Relaxed structures: Mg2SiO4

In Mg2SiO4, one Si atom in 8 was replaced by Al, Ga or Sn. All runs used one cell of 56 atoms, in which the atoms and the lattice relaxed.

Al substituting for Si in Mg2SiO4 (Fd-3m), 1 in 8, spin-polarized, relaxed in PBE:
{"group": "P-43m", "cell": {"a": 8.178}, "sites": [["Al", "1a", 0, 0, 0], ["Mg", "4e", 0.375, 0.375, 0.375], ["Mg", "12i", 0.126, 0.126, 0.3746], ["O", "4e", 0.1279, 0.1279, 0.1279], ["O", "4e", 0.3692, 0.3692, 0.6308], ["O", "12i", 0.1194, 0.3822, 0.3822], ["O", "12i", 0.1316, 0.1316, 0.6308], ["Si", "3c", 0, 0.5, 0.5], ["Si", "4e", 0.2504, 0.2504, 0.7496]]}

Sn substituting for Si in Mg2SiO4 (Fd-3m), 1 in 8, relaxed in PBE:
{"group": "P-43m", "cell": {"a": 8.219}, "sites": [["Mg", "4e", 0.3754, 0.3754, 0.3754], ["Mg", "12i", 0.1287, 0.1287, 0.3812], ["O", "4e", 0.1385, 0.1385, 0.1385], ["O", "4e", 0.3686, 0.3686, 0.6314], ["O", "12i", 0.1198, 0.3832, 0.3832], ["O", "12i", 0.1306, 0.1306, 0.6334], ["Si", "3c", 0, 0.5, 0.5], ["Si", "4e", 0.2502, 0.2502, 0.7498], ["Sn", "1a", 0, 0, 0]]}
